Relaxed structures: BaCeN2

One point defect at a time was put into BaCeN2: Ce-on-Ba antisite; Ce vacancy; Cu interstitial. The perfect cell has 32 atoms. Its lattice was held, and the atoms relaxed.

A neutral Ce-on-Ba antisite in BaCeN2 (P63/mmc), 32-atom cell, spin-polarized, relaxed in PBEsol:
{"group": "P-6m2", "cell": {"a": 7.284, "c": 12.48}, "sites": [["Ba", "1f", "2/3", "1/3", 0.5], ["Ba", "3j", 0.5018, 0.0036, 0], ["Ba", "3k", 0.1668, 0.3336, 0.5], ["Ce", "1a", 0, 0, 0], ["Ce", "2h", "1/3", "2/3", 0.2496], ["Ce", "6n", 0.329, 0.1645, 0.2458], ["N", "2g", 0, 0, 0.3438], ["N", "2i", "2/3", "1/3", 0.1549], ["N", "6n", 0.016, 0.508, 0.3394], ["N", "6n", 0.1459, 0.2918, 0.136]]}

A neutral Ce vacancy in BaCeN2 (P63/mmc), 32-atom cell, spin-polarized, relaxed in PBEsol:
{"group": "P-3m1", "cell": {"a": 7.284, "c": 12.48}, "sites": [["Ba", "2d", "1/3", "2/3", 0.744], ["Ba", "6i", 0.1632, 0.3265, 0.2403], ["Ce", "1b", 0, 0, 0.5], ["Ce", "3e", 0, 0.5, 0], ["Ce", "3f", 0, 0.5, 0.5], ["N", "2d", "1/3", "2/3", 0.1021], ["N", "2d", "1/3", "2/3", 0.4013], ["N", "6i", 0.1655, 0.3309, 0.5932], ["N", "6i", 0.19, 0.3799, 0.8926]]}

A neutral Cu interstitial in BaCeN2 (P63/mmc), 32-atom cell, relaxed in PBEsol:
33
Lattice="7.2837 0 0 -3.6418 6.3078 0 0 0 12.48" pbc="T T T"
Ce -1.821 3.171 0.025
Ce 1.816 3.229 0.094
Ce 0.048 6.291 0.094
Ce 3.592 6.295 0.072
N 1.81 1.062 1.099
N 5.456 0.955 1.254
N 0.085 4.271 1.262
N 3.541 4.272 1.254
Ba -0.057 2.104 3.12
Ba 3.592 2.091 3.136
Ba -1.863 5.231 3.12
Ba 1.772 5.245 3.12
N 1.736 1.019 4.902
N 5.351 1.097 5.016
N -0.155 4.132 5.042
N 3.611 4.111 5.016
Ce 3.47 6.225 6.061
Ce 1.729 3.153 6.16
Ce -0.061 6.253 6.16
Ce 5.385 3.126 6.262
N 1.748 5.231 7.306
N -0.046 2.022 7.385
N -1.928 5.282 7.385
N 3.379 1.967 7.464
Cu 1.588 0.934 7.707
Ba 5.464 1.031 9.33
Ba 3.611 4.241 9.33
Ba -0.029 4.205 9.353
Ba 1.916 1.123 10.137
N -0.105 2.176 11.322
N -1.824 5.154 11.322
N 1.796 5.259 11.294
N 3.801 2.211 11.351
